Relaxed structures: Hf2CSi

In Hf2CSi, one C atom in 8 was replaced by B or O. All runs used one cell of 32 atoms, in which the atoms and the lattice relaxed.

Hf2CSi (Imm2), relaxed in PBEsol (VASP):
{"group": "Imm2", "cell": {"a": 3.09, "b": 7.483, "c": 4.934}, "sites": [["C", "2a", 0, 0, 0.728], ["Hf", "4d", 0, 0.3039, 0.9901], ["Si", "2b", 0, 0.5, 0.4948]]}

B substituting for C in Hf2CSi (Imm2), 1 in 8, relaxed in r2SCAN (VASP):
{"group": "Fmm2", "cell": {"a": 12.506, "b": 15.108, "c": 9.92}, "sites": [["B", "4a", 0, 0, 0.8868], ["C", "4a", 0, 0, 0.3855], ["C", "8d", 0.2472, 0, 0.3849], ["C", "16e", 0.1251, 0.249, 0.635], ["Hf", "8c", 0, 0.1494, 0.7543], ["Hf", "8c", 0, 0.1534, 0.2554], ["Hf", "16e", 0.1249, 0.0985, 0.5046], ["Hf", "16e", 0.1261, 0.0988, 0.0051], ["Hf", "16e", 0.2487, 0.1519, 0.2542], ["Si", "8b", 0.25, 0.25, 0.0029], ["Si", "8c", 0, 0.2495, 0.504], ["Si", "8d", 0.123, 0, 0.2538], ["Si", "8d", 0.1287, 0, 0.7546]]}

B substituting for C in Hf2CSi (Imm2), 1 in 8, relaxed in PBEsol (VASP):
{"group": "Fmm2", "cell": {"a": 12.442, "b": 14.974, "c": 9.876}, "sites": [["B", "4a", 0, 0, 0.8869], ["C", "4a", 0, 0, 0.3867], ["C", "8d", 0.2476, 0, 0.3859], ["C", "16e", 0.1252, 0.2493, 0.6361], ["Hf", "8c", 0, 0.1505, 0.7542], ["Hf", "8c", 0, 0.1529, 0.255], ["Hf", "16e", 0.1248, 0.0984, 0.5044], ["Hf", "16e", 0.1263, 0.0987, 0.0051], ["Hf", "16e", 0.2487, 0.1519, 0.2541], ["Si", "8b", 0.25, 0.25, 0.0025], ["Si", "8c", 0, 0.2498, 0.5033], ["Si", "8d", 0.1234, 0, 0.2534], ["Si", "8d", 0.1281, 0, 0.7534]]}

O substituting for C in Hf2CSi (Imm2), 1 in 8, relaxed in r2SCAN (VASP):
{"group": "Fmm2", "cell": {"a": 12.414, "b": 15.062, "c": 10.108}, "sites": [["C", "4a", 0, 0, 0.3857], ["C", "8d", 0.2479, 0, 0.3977], ["C", "16e", 0.1251, 0.2464, 0.1308], ["Hf", "8c", 0, 0.1465, 0.2509], ["Hf", "8c", 0, 0.1613, 0.75], ["Hf", "16e", 0.1249, 0.0986, 0.0002], ["Hf", "16e", 0.1258, 0.0999, 0.5], ["Hf", "16e", 0.2494, 0.15, 0.7495], ["O", "4a", 0, 0, 0.9985], ["Si", "8b", 0.25, 0.25, 0.0005], ["Si", "8c", 0, 0.248, 0.0013], ["Si", "8d", 0.1027, 0, 0.7266], ["Si", "8d", 0.1303, 0, 0.264]]}

O substituting for C in Hf2CSi (Imm2), 1 in 8, relaxed in PBEsol (VASP):
{"group": "Fmm2", "cell": {"a": 12.329, "b": 14.975, "c": 10.023}, "sites": [["C", "4a", 0, 0, 0.3891], ["C", "8d", 0.2499, 0, 0.8917], ["C", "16e", 0.1252, 0.2469, 0.1314], ["Hf", "8c", 0, 0.1486, 0.2514], ["Hf", "8c", 0, 0.1603, 0.7494], ["Hf", "16e", 0.1247, 0.0986, 0.0008], ["Hf", "16e", 0.1256, 0.099, 0.5002], ["Hf", "16e", 0.2492, 0.1508, 0.7494], ["O", "4a", 0, 0, 0.9992], ["Si", "8b", 0.25, 0.25, 0.4988], ["Si", "8c", 0, 0.2489, 0.9996], ["Si", "8d", 0.109, 0, 0.7346], ["Si", "8d", 0.1283, 0, 0.2603]]}
